Relaxed structures: GeSc2Te4

Biaxial strain was applied to GeSc2Te4 in the (0001) plane. Positive strain is tensile. The atoms and the rest of the lattice relaxed, so that the only stress is the imposed one.

GeSc2Te4 (R-3m), relaxed in LDA (VASP):
{"group": "R-3m", "cell": {"a": 4.065, "c": 39.909}, "sites": [["Ge", "3a", 0, 0, 0], ["Sc", "6c", 0, 0, 0.4235], ["Te", "6c", 0, 0, 0.1283], ["Te", "6c", 0, 0, 0.29]]}

GeSc2Te4 (R-3m), +0.5% biaxial strain in the (0001) plane, relaxed in r2SCAN+rVV10 (our DFT code):
{"group": "R-3m", "cell": {"a": 4.172, "c": 40.794}, "sites": [["Ge", "3a", 0, 0, 0], ["Sc", "6c", 0, 0, 0.4225], ["Te", "6c", 0, 0, 0.1259], ["Te", "6c", 0, 0, 0.2909]]}

GeSc2Te4 (R-3m), +0.5% biaxial strain in the (0001) plane, relaxed in rVV10 (our DFT code):
{"group": "R-3m", "cell": {"a": 4.23, "c": 41.067}, "sites": [["Ge", "3a", 0, 0, 0], ["Sc", "6c", 0, 0, 0.4237], ["Te", "6c", 0, 0, 0.127], ["Te", "6c", 0, 0, 0.2896]]}

GeSc2Te4 (R-3m), +0.5% biaxial strain in the (0001) plane, relaxed in LDA (CP2K):
{"group": "R-3m", "cell": {"a": 4.095, "c": 40.042}, "sites": [["Ge", "3a", 0, 0, 0], ["Sc", "6c", 0, 0, 0.4231], ["Te", "6c", 0, 0, 0.1272], ["Te", "6c", 0, 0, 0.2902]]}

GeSc2Te4 (R-3m), +1% biaxial strain in the (0001) plane, relaxed in r2SCAN+rVV10 (our DFT code):
{"group": "R-3m", "cell": {"a": 4.192, "c": 40.657}, "sites": [["Ge", "3a", 0, 0, 0], ["Sc", "6c", 0, 0, 0.4225], ["Te", "6c", 0, 0, 0.1257], ["Te", "6c", 0, 0, 0.2909]]}

GeSc2Te4 (R-3m), +1% biaxial strain in the (0001) plane, relaxed in rVV10 (our DFT code):
{"group": "R-3m", "cell": {"a": 4.251, "c": 40.919}, "sites": [["Ge", "3a", 0, 0, 0], ["Sc", "6c", 0, 0, 0.4238], ["Te", "6c", 0, 0, 0.1269], ["Te", "6c", 0, 0, 0.2896]]}

GeSc2Te4 (R-3m), +1% biaxial strain in the (0001) plane, relaxed in LDA (CP2K):
{"group": "R-3m", "cell": {"a": 4.116, "c": 39.906}, "sites": [["Ge", "3a", 0, 0, 0], ["Sc", "6c", 0, 0, 0.4231], ["Te", "6c", 0, 0, 0.127], ["Te", "6c", 0, 0, 0.2902]]}

GeSc2Te4 (R-3m), +1.5% biaxial strain in the (0001) plane, relaxed in r2SCAN+rVV10 (our DFT code):
{"group": "R-3m", "cell": {"a": 4.213, "c": 40.521}, "sites": [["Ge", "3a", 0, 0, 0], ["Sc", "6c", 0, 0, 0.4226], ["Te", "6c", 0, 0, 0.1256], ["Te", "6c", 0, 0, 0.2909]]}

GeSc2Te4 (R-3m), +1.5% biaxial strain in the (0001) plane, relaxed in rVV10 (our DFT code):
{"group": "R-3m", "cell": {"a": 4.272, "c": 40.772}, "sites": [["Ge", "3a", 0, 0, 0], ["Sc", "6c", 0, 0, 0.4238], ["Te", "6c", 0, 0, 0.1267], ["Te", "6c", 0, 0, 0.2896]]}

GeSc2Te4 (R-3m), +1.5% biaxial strain in the (0001) plane, relaxed in LDA (VASP):
{"group": "R-3m", "cell": {"a": 4.126, "c": 39.506}, "sites": [["Ge", "3a", 0, 0, 0], ["Sc", "6c", 0, 0, 0.4234], ["Te", "6c", 0, 0, 0.1277], ["Te", "6c", 0, 0, 0.2901]]}

GeSc2Te4 (R-3m), +1.5% biaxial strain in the (0001) plane, other dimensions held, relaxed in r2SCAN+rVV10 (our DFT code):
{"group": "R-3m", "cell": {"a": 4.213, "c": 40.929}, "sites": [["Ge", "3a", 0, 0, 0], ["Sc", "6c", 0, 0, 0.4221], ["Te", "6c", 0, 0, 0.1248], ["Te", "6c", 0, 0, 0.2911]]}

GeSc2Te4 (R-3m), +1.5% biaxial strain in the (0001) plane, other dimensions held, relaxed in rVV10 (our DFT code):
{"group": "R-3m", "cell": {"a": 4.272, "c": 41.214}, "sites": [["Ge", "3a", 0, 0, 0], ["Sc", "6c", 0, 0, 0.4233], ["Te", "6c", 0, 0, 0.126], ["Te", "6c", 0, 0, 0.2898]]}

GeSc2Te4 (R-3m), +1.5% biaxial strain in the (0001) plane, other dimensions held, relaxed in LDA (CP2K):
{"group": "R-3m", "cell": {"a": 4.136, "c": 40.175}, "sites": [["Ge", "3a", 0, 0, 0], ["Sc", "6c", 0, 0, 0.4226], ["Te", "6c", 0, 0, 0.1261], ["Te", "6c", 0, 0, 0.2904]]}
